Relaxed structures: N2S3O2

Hydrostatic pressure was applied to N2S3O2. The atoms and the lattice relaxed at each pressure.

N2S3O2 (C2/c), relaxed in r2SCAN+D3(BJ) (our DFT code):
{"group": "C2/c", "cell": {"a": 16.384, "b": 4.523, "c": 6.433, "beta": 97.13}, "sites": [["N", "8f", 0.0701, 0.1396, 0.194], ["O", "8f", 0.1718, 0.4529, 0.6219], ["S", "4e", 0, 0.374, 0.25], ["S", "8f", 0.1547, 0.229, 0.1322]]}

N2S3O2 (C2/c), relaxed in rVV10 (our DFT code):
{"group": "C2/c", "cell": {"a": 16.164, "b": 4.451, "c": 6.659, "beta": 98.58}, "sites": [["N", "8f", 0.0712, 0.1152, 0.1975], ["O", "8f", 0.1772, 0.4878, 0.5989], ["S", "4e", 0, 0.3607, 0.25], ["S", "8f", 0.1568, 0.1895, 0.1271]]}

N2S3O2 (C2/c), relaxed in r2SCAN+D3(BJ)-ATM (our DFT code):
{"group": "C2/c", "cell": {"a": 16.427, "b": 4.536, "c": 6.466, "beta": 97.15}, "sites": [["N", "8f", 0.07, 0.14, 0.1947], ["O", "8f", 0.1716, 0.4543, 0.6224], ["S", "4e", 0, 0.3737, 0.25], ["S", "8f", 0.1543, 0.2287, 0.1331]]}

N2S3O2 (C2/c), relaxed in SCAN+rVV10 (VASP):
{"group": "C2/c", "cell": {"a": 16.185, "b": 4.453, "c": 6.346, "beta": 97.54}, "sites": [["N", "8f", 0.0705, 0.1402, 0.1933], ["O", "8f", 0.1728, 0.4495, 0.6205], ["S", "4e", 0, 0.3762, 0.25], ["S", "8f", 0.1555, 0.2289, 0.1307]]}

N2S3O2 (C2/c), relaxed in HSE06+D3(BJ) (our DFT code):
{"group": "C2/c", "cell": {"a": 16.422, "b": 4.504, "c": 6.603, "beta": 97.58}, "sites": [["N", "8f", 0.0697, 0.1405, 0.1972], ["O", "8f", 0.1728, 0.4663, 0.6222], ["S", "4e", 0, 0.3765, 0.25], ["S", "8f", 0.1535, 0.2193, 0.1364]]}

N2S3O2 (C2/c), relaxed in LDA (CP2K):
{"group": "C2/c", "cell": {"a": 15.693, "b": 4.301, "c": 6.5, "beta": 100.06}, "sites": [["N", "8f", 0.0722, 0.1058, 0.1986], ["O", "8f", 0.1802, 0.4972, 0.0842], ["S", "4e", 0, 0.3546, 0.25], ["S", "8f", 0.1587, 0.1692, 0.1222]]}

N2S3O2 (C2/c), at 2 GPa, relaxed in r2SCAN+D3(BJ) (our DFT code):
{"group": "C2/c", "cell": {"a": 15.906, "b": 4.373, "c": 6.132, "beta": 97.5}, "sites": [["N", "8f", 0.0711, 0.1334, 0.1873], ["O", "8f", 0.1742, 0.4389, 0.6192], ["S", "4e", 0, 0.3755, 0.25], ["S", "8f", 0.1576, 0.2305, 0.1223]]}

N2S3O2 (C2/c), at 2 GPa, relaxed in rVV10 (our DFT code):
{"group": "C2/c", "cell": {"a": 15.86, "b": 4.323, "c": 6.363, "beta": 99.46}, "sites": [["N", "8f", 0.0715, 0.1141, 0.1928], ["O", "8f", 0.1785, 0.4721, 0.5975], ["S", "4e", 0, 0.3667, 0.25], ["S", "8f", 0.1584, 0.1936, 0.1213]]}

N2S3O2 (C2/c), at 2 GPa, relaxed in r2SCAN+D3(BJ)-ATM (our DFT code):
{"group": "C2/c", "cell": {"a": 15.939, "b": 4.382, "c": 6.149, "beta": 97.43}, "sites": [["N", "8f", 0.0711, 0.1338, 0.1877], ["O", "8f", 0.174, 0.4398, 0.6193], ["S", "4e", 0, 0.3753, 0.25], ["S", "8f", 0.1574, 0.2305, 0.123]]}

N2S3O2 (C2/c), at 2 GPa, relaxed in HSE06+D3(BJ) (our DFT code):
{"group": "C2/c", "cell": {"a": 15.922, "b": 4.346, "c": 6.221, "beta": 97.91}, "sites": [["N", "8f", 0.0707, 0.1353, 0.1894], ["O", "8f", 0.1751, 0.4478, 0.6202], ["S", "4e", 0, 0.3793, 0.25], ["S", "8f", 0.1565, 0.2239, 0.1257]]}

N2S3O2 (C2/c), at 4 GPa, relaxed in r2SCAN+D3(BJ) (our DFT code):
{"group": "C2/c", "cell": {"a": 15.64, "b": 4.29, "c": 5.956, "beta": 97.81}, "sites": [["N", "8f", 0.0716, 0.1301, 0.1837], ["O", "8f", 0.1751, 0.4298, 0.6185], ["S", "4e", 0, 0.3768, 0.25], ["S", "8f", 0.1591, 0.2323, 0.117]]}

N2S3O2 (C2/c), at 4 GPa, relaxed in rVV10 (our DFT code):
{"group": "C2/c", "cell": {"a": 15.736, "b": 4.275, "c": 6.063, "beta": 98.79}, "sites": [["N", "8f", 0.0715, 0.1231, 0.1857], ["O", "8f", 0.1776, 0.437, 0.6156], ["S", "4e", 0, 0.3771, 0.25], ["S", "8f", 0.1596, 0.22, 0.1183]]}

N2S3O2 (C2/c), at 4 GPa, relaxed in r2SCAN+D3(BJ)-ATM (our DFT code):
{"group": "C2/c", "cell": {"a": 15.663, "b": 4.298, "c": 5.973, "beta": 97.78}, "sites": [["N", "8f", 0.0716, 0.1305, 0.1841], ["O", "8f", 0.175, 0.4306, 0.6186], ["S", "4e", 0, 0.3766, 0.25], ["S", "8f", 0.159, 0.2322, 0.1176]]}

N2S3O2 (C2/c), at 4 GPa, relaxed in HSE06+D3(BJ) (our DFT code):
{"group": "C2/c", "cell": {"a": 15.625, "b": 4.264, "c": 6.005, "beta": 98.06}, "sites": [["N", "8f", 0.0713, 0.1331, 0.1844], ["O", "8f", 0.1759, 0.4347, 0.6212], ["S", "4e", 0, 0.3814, 0.25], ["S", "8f", 0.1583, 0.2291, 0.1191]]}

N2S3O2 (C2/c), at 4 GPa, relaxed in LDA (CP2K):
{"group": "C2/c", "cell": {"a": 15.517, "b": 4.166, "c": 5.836, "beta": 99.03}, "sites": [["N", "8f", 0.072, 0.1264, 0.186], ["O", "8f", 0.1787, 0.4252, 0.6202], ["S", "4e", 0, 0.3816, 0.25], ["S", "8f", 0.1609, 0.2244, 0.1184]]}

N2S3O2 (C2/c), at 6 GPa, relaxed in r2SCAN+D3(BJ) (our DFT code):
{"group": "C2/c", "cell": {"a": 15.439, "b": 4.232, "c": 5.832, "beta": 98.11}, "sites": [["N", "8f", 0.072, 0.1279, 0.1811], ["O", "8f", 0.1757, 0.4232, 0.6181], ["S", "4e", 0, 0.3779, 0.25], ["S", "8f", 0.1602, 0.2337, 0.1128]]}

N2S3O2 (C2/c), at 6 GPa, relaxed in rVV10 (our DFT code):
{"group": "C2/c", "cell": {"a": 15.551, "b": 4.225, "c": 5.925, "beta": 98.91}, "sites": [["N", "8f", 0.0718, 0.1224, 0.1826], ["O", "8f", 0.1778, 0.4273, 0.6176], ["S", "4e", 0, 0.3792, 0.25], ["S", "8f", 0.1606, 0.2246, 0.1142]]}

N2S3O2 (C2/c), at 6 GPa, relaxed in r2SCAN+D3(BJ)-ATM (our DFT code):
{"group": "C2/c", "cell": {"a": 15.462, "b": 4.238, "c": 5.846, "beta": 98.06}, "sites": [["N", "8f", 0.0719, 0.1281, 0.1814], ["O", "8f", 0.1757, 0.4241, 0.6182], ["S", "4e", 0, 0.3777, 0.25], ["S", "8f", 0.16, 0.2334, 0.1134]]}

N2S3O2 (C2/c), at 6 GPa, relaxed in HSE06+D3(BJ) (our DFT code):
{"group": "C2/c", "cell": {"a": 15.404, "b": 4.205, "c": 5.859, "beta": 98.3}, "sites": [["N", "8f", 0.0717, 0.1307, 0.1814], ["O", "8f", 0.1764, 0.4265, 0.6213], ["S", "4e", 0, 0.3824, 0.25], ["S", "8f", 0.1595, 0.2318, 0.1144]]}

N2S3O2 (C2/c), at 6 GPa, relaxed in LDA (CP2K):
{"group": "C2/c", "cell": {"a": 15.319, "b": 4.12, "c": 5.714, "beta": 99.16}, "sites": [["N", "8f", 0.0723, 0.125, 0.183], ["O", "8f", 0.1789, 0.4166, 0.6213], ["S", "4e", 0, 0.3833, 0.25], ["S", "8f", 0.1618, 0.228, 0.1134]]}

N2S3O2 (C2/c), at 8 GPa, relaxed in r2SCAN+D3(BJ) (our DFT code):
{"group": "C2/c", "cell": {"a": 15.277, "b": 4.186, "c": 5.737, "beta": 98.37}, "sites": [["N", "8f", 0.0722, 0.1258, 0.1793], ["O", "8f", 0.1762, 0.4185, 0.6177], ["S", "4e", 0, 0.3787, 0.25], ["S", "8f", 0.161, 0.2343, 0.1096]]}

N2S3O2 (C2/c), at 8 GPa, relaxed in rVV10 (our DFT code):
{"group": "C2/c", "cell": {"a": 15.39, "b": 4.184, "c": 5.825, "beta": 99.13}, "sites": [["N", "8f", 0.072, 0.1211, 0.1805], ["O", "8f", 0.178, 0.4212, 0.618], ["S", "4e", 0, 0.3804, 0.25], ["S", "8f", 0.1613, 0.2267, 0.1107]]}

N2S3O2 (C2/c), at 8 GPa, relaxed in r2SCAN+D3(BJ)-ATM (our DFT code):
{"group": "C2/c", "cell": {"a": 15.298, "b": 4.191, "c": 5.749, "beta": 98.33}, "sites": [["N", "8f", 0.0722, 0.1261, 0.1796], ["O", "8f", 0.1761, 0.4192, 0.6177], ["S", "4e", 0, 0.3785, 0.25], ["S", "8f", 0.1609, 0.2341, 0.1101]]}

N2S3O2 (C2/c), at 8 GPa, relaxed in SCAN+rVV10 (VASP):
{"group": "C2/c", "cell": {"a": 15.208, "b": 4.154, "c": 5.729, "beta": 98.64}, "sites": [["N", "8f", 0.0722, 0.1255, 0.18], ["O", "8f", 0.1765, 0.4204, 0.6172], ["S", "4e", 0, 0.3783, 0.25], ["S", "8f", 0.161, 0.2313, 0.1107]]}

N2S3O2 (C2/c), at 8 GPa, relaxed in HSE06+D3(BJ) (our DFT code):
{"group": "C2/c", "cell": {"a": 15.223, "b": 4.159, "c": 5.752, "beta": 98.53}, "sites": [["N", "8f", 0.072, 0.1287, 0.1791], ["O", "8f", 0.1768, 0.4207, 0.6209], ["S", "4e", 0, 0.3832, 0.25], ["S", "8f", 0.1604, 0.2332, 0.1105]]}

N2S3O2 (C2/c), at 8 GPa, relaxed in LDA (CP2K):
{"group": "C2/c", "cell": {"a": 15.139, "b": 4.081, "c": 5.636, "beta": 99.52}, "sites": [["N", "8f", 0.0725, 0.1229, 0.1811], ["O", "8f", 0.1793, 0.4118, 0.6213], ["S", "4e", 0, 0.384, 0.25], ["S", "8f", 0.1625, 0.229, 0.1092]]}
